Crystal record: Sn2Ge7Si (P1)

This crystal was built from Ge9Si (I-4; itself made from Ge by substitution) by replacing 22.2% of the Ge by Sn in an ordered pattern.

The geometry is from r2SCAN (500 eV cutoff). Values from the hybrid HSE06 and PBEsol follow a separate relaxation.

Computing times, on virtual CPUs of a shared AMD EPYC server
Method | k-points | One run
r2SCAN | 6×6×6 | 3.8 min on 2 CPUs
PBEsol | 6×6×6 | 4.1 min on 1 CPU
HSE03 | 6×6×6 | 2.6 min on 8 CPUs
HSE06 | 6×6×6 | 2.6 min on 8 CPUs
One run is the wall time to compute the 10-atom cell from scratch, at fixed geometry with those k-points, plus any analysis of its bands, orbitals and charges, which differs between methods.

The crystal is triclinic (P1). Its primitive cell in POSCAR format:
Sn2Ge7Si
1.0
-4.6005 4.6048 2.9149
4.6011 -4.6085 2.9216
4.5984 4.6063 -2.9207
Si Ge Sn
1 7 2
Direct
0.512 0.5223 0.9996
0.0782 0.6792 0.7918
0.0793 0.3752 0.9106
0.6348 0.5265 0.7043
0.2867 0.0873 0.4089
0.2281 0.7376 0.5003
0.9218 0.3108 0.1987
0.8559 0.9547 0.2856
0.7012 0.8999 0.6008
0.4521 0.1563 0.0993

At 0 K, r2SCAN finds no imaginary vibration at the zone centre. In r2SCAN it is unstable against its elements.

Band gap (eV): r2SCAN gives 0.31, HSE06 gives 0.63, PBEsol gives 0.00
Formation energy (eV/atom): r2SCAN gives 0.034, HSE06 gives 0.037, PBEsol gives 0.029
Volume per atom (Å³): r2SCAN gives 24.73, HSE06 gives 24.78, PBEsol gives 24.65
Bulk modulus (GPa): PBEsol gives 62

In r2SCAN the gap is direct; the valence edge is mainly Ge p and Sn p; the conduction edge is mainly Ge s.